Relaxed structures: VIr2Te6

In VIr2Te6, a fraction x of the Te atoms was replaced by Se. Every composition used one cell of 9 atoms with 6 of these sites, and the atoms and the lattice relaxed.

VIr2Te6 (C2/m), spin-polarized, relaxed in PBEsol (VASP):
{"group": "C2/m", "cell": {"a": 19.852, "b": 3.977, "c": 5.452, "beta": 90.72}, "sites": [["Ir", "4i", 0.1617, 0.5, 0.5174], ["Te", "4i", 0.0454, 0.5, 0.2832], ["Te", "4i", 0.1172, 0, 0.7875], ["Te", "4i", 0.2163, 0, 0.2638], ["V", "2a", 0, 0, 0]]}

VIr2Te4Se2 (Cm), spin-polarized, relaxed in PBEsol (VASP):
{"group": "Cm", "cell": {"a": 19.398, "b": 3.901, "c": 5.351, "beta": 92.45}, "sites": [["Ir", "2a", 0.1626, 0.5, 0.5183], ["Ir", "2a", 0.3392, 0, 0.4874], ["Se", "2a", 0.2162, 0, 0.2859], ["Se", "2a", 0.4553, 0, 0.7094], ["Te", "2a", 0.0432, 0.5, 0.2763], ["Te", "2a", 0.1188, 0, 0.7915], ["Te", "2a", 0.2865, 0.5, 0.7468], ["Te", "2a", 0.3818, 0.5, 0.2101], ["V", "2a", 0.4964, 0.5, 0.9744]]}

VIr2Te3Se3 (Cm), spin-polarized, relaxed in PBEsol (VASP):
{"group": "Cm", "cell": {"a": 19.173, "b": 3.829, "c": 5.269, "beta": 90.91}, "sites": [["Ir", "2a", 0.1617, 0.5, 0.5345], ["Ir", "2a", 0.3393, 0, 0.4948], ["Se", "2a", 0.1159, 0, 0.7897], ["Se", "2a", 0.2842, 0.5, 0.7375], ["Se", "2a", 0.4554, 0, 0.716], ["Te", "2a", 0.044, 0.5, 0.2881], ["Te", "2a", 0.216, 0, 0.2627], ["Te", "2a", 0.3816, 0.5, 0.2041], ["V", "2a", 0.0021, 0, 0.9725]]}

VIr2TeSe5 (Cm), spin-polarized, relaxed in PBEsol (VASP):
{"group": "Cm", "cell": {"a": 18.722, "b": 3.662, "c": 5.253, "beta": 91.05}, "sites": [["Ir", "2a", 0.1644, 0.5, 0.4712], ["Ir", "2a", 0.3384, 0, 0.5199], ["Se", "2a", 0.1165, 0, 0.2011], ["Se", "2a", 0.2196, 0, 0.7275], ["Se", "2a", 0.2837, 0.5, 0.2618], ["Se", "2a", 0.3831, 0.5, 0.7949], ["Se", "2a", 0.4531, 0, 0.2972], ["Te", "2a", 0.0457, 0.5, 0.7085], ["V", "2a", 0.4955, 0.5, 0.0179]]}

VIr2Se6 (C2/m), relaxed in PBEsol (VASP):
{"group": "C2/m", "cell": {"a": 18.466, "b": 3.637, "c": 5.112, "beta": 90.84}, "sites": [["Ir", "4i", 0.1609, 0.5, 0.5216], ["Se", "4i", 0.0437, 0.5, 0.2929], ["Se", "4i", 0.117, 0, 0.7995], ["Se", "4i", 0.216, 0, 0.2613], ["V", "2a", 0, 0, 0]]}
